Orthorhombic Si5Ge3Sn2 from first principles

The starting structure is that of Ge (Fd-3m), with 1/2 of the Ge replaced by Si and 1/5 of the Ge replaced by Sn in one ordered arrangement.

How was it computed?
PBEsol: plane-wave DFT, gave the structure
HSE06: hybrid DFT, at the PBEsol geometry
PET-MAD-S 1.6: machine-learned potential, relaxed for itself
r2SCAN: meta-GGA DFT, at the PBEsol geometry

Computing times, on virtual CPUs of a shared Intel Xeon (Granite Rapids) server
Method | k-points | One run
PBEsol | 8×8×8 | 2.5 min on 2 CPUs
r2SCAN | 8×8×8 | 3 min on 2 CPUs
HSE06 | 5×5×5 | 5.1 min on 4 CPUs
PET-MAD-S 1.6 | n/a | under 1 s on 1 CPU
One run is the wall time to compute the 10-atom cell from scratch, at fixed geometry with those k-points, plus any analysis of its bands, orbitals and charges, which differs between methods.

Where are the atoms?
The crystal is orthorhombic (Imm2). Its primitive cell in fractional coordinates:
a, b, c = 14.634, 14.634, 14.634 Å; α, β, γ = 164.15°, 164.12°, 22.51°
Si 0.0003 0.0003 0
Si 0.1578 0.6578 0.5
Si 0.801 0.801 0
Si 0.346 0.846 0.5
Si 0.3908 0.3908 0
Ge 0.5465 0.0465 0.5
Ge 0.2046 0.2046 0
Ge 0.754 0.254 0.5
Sn 0.6034 0.6034 0
Sn 0.9455 0.4455 0.5

What does the calculation predict?
Band gap (eV): PBEsol gives 0.00, HSE06 gives 0.53, r2SCAN gives 0.20
Formation energy (eV/atom): PBEsol gives 0.088, PET-MAD-S 1.6 gives 0.087
Volume per atom (Å³): PBEsol gives 23.42, PET-MAD-S 1.6 gives 23.63
Bulk modulus (GPa): PET-MAD-S 1.6 gives 69

It has no band gap in PBEsol.

What is known of its stability?
At 0 K, PET-MAD-S 1.6 finds no imaginary vibration at the zone centre. In PBEsol it is unstable against its elements.